Relaxed structures: RbTlI2

Films of RbTlI2 with (11-20) faces were cut to different thicknesses. Each has the bulk's composition, and bare surfaces. Indices refer to the conventional cell of the ordered crystal (R3m). The in-plane lattice was held at the bulk's, and all atoms relaxed.

RbTlI2 (R3m), relaxed in PBEsol:
{"group": "R3m", "cell": {"a": 4.908, "c": 25.677}, "sites": [["I", "3a", 0, 0, 0.2441], ["I", "3a", 0, 0, 0.421], ["Rb", "3a", 0, 0, 0.9999], ["Tl", "3a", 0, 0, 0.8321]]}

The (11-20) surface of RbTlI2 (R3m), 7.4 Å film, relaxed in HSE06:
12
Lattice="9.2576 0.0002 0 -2.7436 8.2864 0 0 0 17.9083" pbc="T T F"
Rb -1.334 4.42 6.443
I 4.729 5.907 6.48
I -0.073 7.693 6.581
Tl 3.679 2.718 6.714
I 6.173 2.152 8.954
I 1.218 3.426 8.954
Tl 2.293 6.896 8.954
Rb 6.436 8.125 8.954
Tl 3.679 2.718 11.195
I -0.073 7.693 11.327
I 4.729 5.907 11.428
Rb -1.334 4.42 11.465

The (11-20) surface of RbTlI2 (R3m), 7.4 Å film, relaxed in PBEsol:
12
Lattice="9.0158 0 0 -2.6721 8.0705 0 0 0 17.9083" pbc="T T F"
Rb -1.303 4.266 6.449
I 4.585 5.787 6.525
I -0.053 7.488 6.627
Tl 3.575 2.647 6.774
I 6.007 2.1 8.954
I 1.185 3.356 8.954
Tl 2.26 6.72 8.954
Rb 6.273 7.907 8.954
Tl 3.575 2.647 11.134
I -0.053 7.488 11.281
I 4.585 5.787 11.384
Rb -1.303 4.266 11.46

The (11-20) surface of RbTlI2 (R3m), 7.4 Å film, relaxed in r2SCAN:
12
Lattice="9.2213 0.015 0 -2.7196 8.2139 0 0 0 17.9083" pbc="T T F"
Rb -1.324 4.345 6.432
I 4.712 5.901 6.495
I -0.06 7.625 6.59
Tl 3.668 2.701 6.714
I 6.14 2.146 8.954
I 1.235 3.404 8.954
Tl 2.313 6.848 8.954
Rb 6.422 8.073 8.954
Tl 3.668 2.701 11.194
I -0.06 7.625 11.318
I 4.712 5.901 11.414
Rb -1.324 4.345 11.476

The (11-20) surface of RbTlI2 (R3m), 9.8 Å film, relaxed in HSE06:
16
Lattice="9.2576 0.0002 0 -2.7436 8.2864 0 0 0 20.3624" pbc="T T F"
Rb -1.362 4.375 6.438
I 4.719 5.981 6.523
I -0.034 7.655 6.529
Tl 3.65 2.726 6.695
I 6.177 2.071 8.756
Tl 2.317 6.882 8.775
Rb 6.485 8.233 8.829
I 1.215 3.461 8.859
Rb 7.857 4.089 11.533
I -0.157 7.604 11.503
Tl 3.689 2.739 11.587
I 4.805 6.214 11.607
Tl 2.278 6.87 13.667
I 6.091 1.838 13.839
I 1.338 3.512 13.834
Rb 0.01 0.232 13.925

The (11-20) surface of RbTlI2 (R3m), 9.8 Å film, relaxed in PBEsol:
16
Lattice="9.0158 0 0 -2.6721 8.0705 0 0 0 20.3624" pbc="T T F"
Rb -1.321 4.224 6.487
I 4.581 5.845 6.6
I -0.013 7.451 6.615
Tl 3.543 2.659 6.772
I 5.991 2.017 8.814
I 1.199 3.385 8.922
Tl 2.268 6.709 8.855
Rb 6.314 8.016 8.869
I -0.137 7.42 11.44
Tl 3.604 2.673 11.507
Rb 7.65 3.981 11.494
I 4.655 6.052 11.548
Tl 2.207 6.694 13.59
I 1.323 3.416 13.747
I 5.917 1.81 13.762
Rb 0.015 0.189 13.876

The (11-20) surface of RbTlI2 (R3m), 9.8 Å film, relaxed in r2SCAN:
16
Lattice="9.2213 0.015 0 -2.7196 8.2139 0 0 0 20.3624" pbc="T T F"
Rb -1.348 4.307 6.421
I 4.708 5.966 6.563
I -0.017 7.587 6.583
Tl 3.636 2.713 6.692
I 6.137 2.067 8.768
Tl 2.329 6.833 8.835
I 1.229 3.435 8.868
Rb 6.469 8.175 8.873
Tl 3.689 2.726 11.527
Rb 7.828 4.068 11.489
I -0.131 7.542 11.494
I 4.778 6.174 11.594
Tl 2.277 6.82 13.67
I 6.068 1.859 13.799
I 1.343 3.48 13.78
Rb 0.012 0.2 13.942

The (11-20) surface of RbTlI2 (R3m), 12.3 Å film, relaxed in HSE06:
20
Lattice="9.2576 0.0002 0 -2.7436 8.2864 0 0 0 22.8165" pbc="T T F"
Rb -1.363 4.396 6.421
I 4.708 5.958 6.474
I -0.043 7.666 6.49
Tl 3.667 2.717 6.652
I 6.153 2.1 8.817
Tl 2.307 6.888 8.811
Rb 6.482 8.203 8.812
I 1.241 3.442 8.853
Tl 3.692 2.749 11.408
Rb -1.355 4.195 11.408
I 4.796 6.114 11.408
I -0.147 7.666 11.408
I 6.153 2.1 14
I 1.241 3.442 13.964
Tl 2.307 6.888 14.005
Rb 6.482 8.203 14.005
Tl 3.667 2.717 16.165
I 4.708 5.958 16.342
I -0.043 7.666 16.327
Rb -1.363 4.396 16.396

The (11-20) surface of RbTlI2 (R3m), 12.3 Å film, relaxed in PBEsol:
20
Lattice="9.0158 0 0 -2.6721 8.0705 0 0 0 22.8165" pbc="T T F"
Rb -1.325 4.237 6.498
I 4.572 5.826 6.59
I -0.029 7.461 6.597
Tl 3.566 2.646 6.765
I 5.973 2.039 8.898
I 1.224 3.366 8.935
Tl 2.253 6.715 8.9
Rb 6.317 7.99 8.881
Tl 3.597 2.681 11.408
Rb -1.329 4.088 11.408
I 4.642 5.961 11.408
I -0.117 7.475 11.408
I 5.973 2.039 13.918
I 1.224 3.366 13.882
Tl 2.253 6.715 13.916
Rb 6.317 7.99 13.936
Tl 3.566 2.646 16.051
I 4.572 5.826 16.226
I -0.029 7.461 16.22
Rb -1.325 4.237 16.318

The (11-20) surface of RbTlI2 (R3m), 12.3 Å film, relaxed in r2SCAN:
20
Lattice="9.2213 0.015 0 -2.7196 8.2139 0 0 0 22.8165" pbc="T T F"
Rb -1.352 4.322 6.423
I 4.693 5.945 6.512
I -0.028 7.596 6.529
Tl 3.658 2.702 6.673
I 6.121 2.092 8.846
Rb 6.466 8.15 8.839
I 1.256 3.419 8.877
Tl 2.315 6.841 8.854
Tl 3.684 2.733 11.408
Rb -1.343 4.151 11.408
I 4.779 6.076 11.408
I -0.132 7.605 11.408
I 1.256 3.419 13.939
I 6.121 2.092 13.971
Tl 2.315 6.841 13.962
Rb 6.466 8.15 13.978
Tl 3.658 2.702 16.143
I 4.693 5.945 16.305
I -0.028 7.596 16.288
Rb -1.352 4.322 16.393

The (11-20) surface of RbTlI2 (R3m), 14.7 Å film, relaxed in HSE06:
24
Lattice="9.2576 0.0002 0 -2.7436 8.2864 0 0 0 25.2706" pbc="T T F"
Rb -1.364 4.381 6.373
I 4.718 5.968 6.452
I -0.048 7.66 6.466
Tl 3.663 2.717 6.613
I 6.153 2.089 8.744
Tl 2.312 6.885 8.741
I 1.233 3.447 8.79
Rb 6.479 8.217 8.783
Rb -1.363 4.161 11.374
I -0.122 7.64 11.403
Tl 3.679 2.756 11.463
I 4.782 6.156 11.456
I 6.154 2.013 13.815
Tl 2.308 6.899 13.808
Rb 0.009 0.017 13.897
I 1.25 3.497 13.868
Tl 3.684 2.742 16.529
Rb 7.851 4.074 16.488
I 4.781 6.232 16.527
I -0.139 7.59 16.481
Tl 2.291 6.86 18.658
I 6.089 1.825 18.819
I 1.324 3.516 18.805
Rb 0.008 0.238 18.897

The (11-20) surface of RbTlI2 (R3m), 14.7 Å film, relaxed in PBEsol:
24
Lattice="9.0158 0 0 -2.6721 8.0705 0 0 0 25.2706" pbc="T T F"
Rb -1.325 4.223 6.488
I 4.582 5.833 6.595
I -0.032 7.454 6.613
Tl 3.562 2.647 6.759
I 5.969 2.032 8.873
I 1.215 3.369 8.911
Tl 2.261 6.71 8.876
Rb 6.311 7.999 8.889
Rb -1.331 4.058 11.412
I -0.093 7.451 11.424
Tl 3.584 2.688 11.468
I 4.631 5.993 11.478
I 5.967 1.958 13.792
I 1.243 3.415 13.847
Tl 2.247 6.723 13.803
Rb 0.005 0.023 13.859
Tl 3.597 2.675 16.395
Rb 7.647 3.963 16.382
I 4.633 6.067 16.398
I -0.121 7.404 16.36
Tl 2.225 6.682 18.511
I 5.918 1.798 18.676
I 1.304 3.419 18.658
Rb 0.011 0.188 18.783

The (11-20) surface of RbTlI2 (R3m), 14.7 Å film, relaxed in r2SCAN:
24
Lattice="9.2213 0.015 0 -2.7196 8.2139 0 0 0 25.2706" pbc="T T F"
Rb -1.353 4.307 6.383
I 4.705 5.953 6.505
I -0.031 7.587 6.529
Tl 3.653 2.701 6.638
I 6.114 2.083 8.787
I 1.248 3.42 8.823
Tl 2.323 6.835 8.812
Rb 6.462 8.16 8.835
Tl 3.671 2.743 11.449
Rb -1.352 4.126 11.369
I -0.104 7.583 11.417
I 4.767 6.116 11.47
I 6.127 2.009 13.8
Tl 2.311 6.85 13.822
Rb 0.008 0.019 13.901
I 1.256 3.476 13.854
Rb 7.822 4.053 16.436
I -0.112 7.527 16.447
Tl 3.683 2.728 16.459
I 4.754 6.19 16.484
Tl 2.293 6.808 18.632
I 1.329 3.48 18.742
I 6.064 1.846 18.766
Rb 0.007 0.2 18.887
